Crystal record: LuCuHgAs2 (P3m1)

This crystal was derived from LuCuZnAs2 (P3m1) by replacing Zn by Hg.

r2SCAN: meta-GGA DFT (VASP), gave the structure
HSEsol: hybrid DFT (VASP), at the r2SCAN geometry
PBEsol: plane-wave DFT (VASP), relaxed for itself
PET-MAD-S 1.6: machine-learned potential, relaxed for itself

Computing times, on virtual CPUs of a shared Intel Xeon server
Method | k-points | One run
r2SCAN (VASP) | 11×11×6 | not given
r2SCAN (GPAW) | 11×11×6 | 3.8 min on 8 CPUs
PBEsol (VASP) | 11×11×6 | not given
r2SCAN+D3(BJ) (VASP) | 11×11×6 | not given
HSEsol (VASP) | 6×6×3 | not given
PET-MAD-S 1.6 | n/a | under 1 s on 1 CPU
One run is the wall time to compute the 5-atom cell from scratch, at fixed geometry with those k-points, plus any analysis of its bands, orbitals and charges, which differs between methods.

An atom moved by 1.0 Å as the cell relaxed, so its bonds may not be those that it was built with. Spin-orbit coupling is left out of the properties listed below, though the crystal holds Hg.

The crystal is trigonal (P3m1). Its primitive cell in extended XYZ format, in Å:
5
Lattice="4.2032 0 0 -2.1016 -3.6401 0 0 0 -7.1387" pbc="T T T"
Cu 0 -2.427 -1.671
Hg 0 0 -4.552
As 0 -2.427 -5.883
As 0 0 -1.977
Lu 2.102 -1.213 -0.194

Hg has 4 As at 2.58 to 2.77 Å.

Property | r2SCAN | HSEsol | PBEsol | PET-MAD-S 1.6
Band gap (eV) | 0.05 | 0.22 | 0.00 | n/a
Formation energy (eV/atom) | −0.561 | n/a | −0.466 | −0.548
Volume per atom (Å³) | 21.84 | n/a | 21.34 | 21.86
Bulk modulus (GPa) | n/a | n/a | n/a | 66
Highest TO phonon at Γ (cm⁻¹) | n/a | n/a | 214 | 202

The r2SCAN gap is so narrow that the bands may be crossed or inverted.

At 0 K, PBEsol finds no imaginary vibration at the zone centre.